Computed properties of Mg4P6As12S (I-43m)

This crystal was derived from Mg4P6N12S (I-43m) by replacing N by As.

How was it computed?
We optimised the atoms and lattice with plane-wave r2SCAN in our DFT code, keeping the symmetry. For comparison we relaxed it with the hybrid HSE06 (our DFT code).

Computing times, on virtual CPUs of a shared Intel Xeon server
Method | k-points | One run
r2SCAN (our DFT code) | 5×5×5 | 2.5 min on 4 CPUs
MS1 (VASP) | 5×5×5 | not given
Hartree-Fock (our DFT code) | 2×2×2 | 4 min on 2 CPUs
HSE06 (our DFT code) | 5×5×5 | 4 min on 16 CPUs
One run is the wall time to compute the 23-atom cell from scratch, at fixed geometry with those k-points, plus any analysis of its bands, orbitals and charges, which differs between methods. Semilocal runs correct the energies, forces and stresses of Hartree-Fock (our DFT code) for a coarse k-mesh, and a single run's time leaves them out.

A machine-learned potential finds that this structure, once disturbed, distorts and gains at least 62 meV per atom. The formation energy's elemental references include orthorhombic P and the S8 molecule.

Where are the atoms?
The crystal is cubic (I-43m). Its primitive cell in POSCAR format:
Mg4P6As12S
1.0
-5.3098 5.3098 5.3098
5.3098 -5.3098 5.3098
5.3098 5.3098 -5.3098
As Mg P S
12 4 6 1
Direct
0.3115 0.7706 0.7706
0 0.5409 0.2294
0.6885 0.4591 0.4591
0 0.2294 0.5409
0.5409 0.2294 0
0.7706 0.7706 0.3115
0.2294 0.5409 0
0.4591 0.4591 0.6885
0.5409 0 0.2294
0.4591 0.6885 0.4591
0.2294 0 0.5409
0.7706 0.3115 0.7706
0.2685 0 0
0 0.2685 0
0.7315 0.7315 0.7315
0 0 0.2685
0.75 0.25 0.5
0.25 0.5 0.75
0.25 0.75 0.5
0.75 0.5 0.25
0.5 0.25 0.75
0.5 0.75 0.25
0 0 0

What is known of its stability?
At 0 K, r2SCAN finds it unstable, with imaginary vibration at the zone centre (down to 49i cm⁻¹).

What does the calculation predict?
Method | Band gap (eV) | Formation energy (eV/atom) | Volume per atom (Å³) | Harmonic-mean electron mass (m_e)
r2SCAN | 0.72 | −0.038 | 26.04 | n/a
HSE06 | 1.04 | −0.021 | 25.94 | 0.844

In r2SCAN the valence edge is mainly As p; the conduction edge is mainly As p and P p. Hartree-Fock typically makes a semiconductor's gap 5.9 eV too wide. Hartree-Fock in our DFT code disagrees on the band gap, giving 6.56 eV. Local-orbital LDA in the program CP2K disagrees on the band gap, giving 0.08 eV.